Crystal record: GaAlNP (Pmm2)

The starting structure is that of GaAlN2 (P-4m2), with half of the N replaced by P in one ordered arrangement.

Method
Structure relaxed by PBE in the program VASP. Relaxed separately: the machine-learned potential MACE-MPA-0.

Computing times, on virtual CPUs of a shared server
Method | k-points | One run
PBE (VASP) | 10×10×7 | 70 s on 1 CPU
TPSS (VASP) | 10×10×7 | 5 min on 1 CPU
MACE-MPA-0 | n/a | under 1 s on 1 CPU
One run is the wall time to compute the 4-atom cell from scratch, at fixed geometry with those k-points, plus any analysis of its bands, orbitals and charges, which differs between methods.

The density of states is a broadened average over interpolated bands, and can be 20% or more from the value at the Fermi level itself. The formation energy's elemental references include orthorhombic P.

Properties
Property | PBE | MACE-MPA-0
Formation energy (eV/atom) | −0.476 | −0.541
Volume per atom (Å³) | 15.51 | 15.34
Bulk modulus (GPa) | 112 | 101
Density of states at E_F (states/eV per atom) | 0.03 | n/a
Shear modulus (GPa) | 66 | 45
Highest phonon at Γ (cm⁻¹) | 552 | 498

It has no band gap in PBE, and the states at the Fermi level are mainly P p.

Stability
At 0 K, PBE finds no imaginary vibration at the zone centre.

Structure
The crystal is orthorhombic (Pmm2). Its primitive cell in POSCAR format:
GaAlNP
1.0
3.5098 0 0
0 3.5731 0
0 0 4.9479
N Al P Ga
1 1 1 1
Direct
0 0.5 0.264
0.5 0.5 0.4471
0.5 0 0.7456
0 0 0.0433